Tetragonal Ba2MgAl7 from first principles

Ba2MgAl7 was derived from Ba2ZnAl7 (P-4m2) by replacing Zn by Mg.

How was it computed?
We optimised the atoms and lattice with plane-wave r2SCAN in our DFT code, keeping the symmetry. For comparison we relaxed it with the hybrid HSE06 (our DFT code) and PBEsol (our DFT code).

Computing times, on virtual CPUs of a shared AMD EPYC server
Method | k-points | One run
r2SCAN (our DFT code) | 7×7×3 | 31 s on 1 CPU
PBEsol (our DFT code) | 7×7×3 | 19 s on 1 CPU
OFR2 (VASP) | 7×7×3 | not given
revTPSS (VASP) | 7×7×3 | not given
HSE03 (our DFT code) | 7×7×3 | 48 s on 4 CPUs
HSE06 (our DFT code) | 7×7×3 | 57 s on 4 CPUs
One run is the wall time to compute the 10-atom cell from scratch, at fixed geometry with those k-points, plus any analysis of its bands, orbitals and charges, which differs between methods.

The resistivity is only the part that phonons cause in a perfect, ordered crystal, by the Boltzmann equation with harmonic phonons and no thermal expansion. In tests, half of 74 compounds measured 1.1 to 2 times r2SCAN's value, or 1.2 to 2.1 times PBEsol's, in part from their defects. A quarter measured more, carbides often several times as much, and a few about a third less than was computed. The mean over directions is the inverse of the mean conductivity, and is near a polycrystal's value. HSE06 tends to make a metal's bands too wide and its moments too large, so a GGA is often nearer to measurement.

What does the calculation predict?
Formation energy (eV/atom): r2SCAN gives −0.261, HSE06 gives −0.267, PBEsol gives −0.230
Volume per atom (Å³): r2SCAN gives 24.37, HSE06 gives 24.20, PBEsol gives 23.62
Resistivity from phonons at 300 K (mean over directions), in μΩ cm: r2SCAN gives 23.8, PBEsol gives 25.3
Bulk modulus (GPa): HSE06 gives 51, PBEsol gives 52

It has no band gap in r2SCAN. It has none in HSE03 or HSE06 either.

What is known of its stability?
At 0 K, r2SCAN finds no imaginary vibration in a supercell of 180 atoms.

Where are the atoms?
The crystal is tetragonal (P-4m2). Its primitive cell in POSCAR format:
Ba2MgAl7
1.0
4.5928 0 0
0 4.5928 0
0 0 11.5517
Al Mg Ba
7 1 2
Direct
0.5 0.5 0
0.5 0.5 0.5
0 0 0.5
0 0.5 0.6286
0.5 0 0.3714
0 0.5 0.862
0.5 0 0.138
0 0 0
0 0.5 0.258
0.5 0 0.742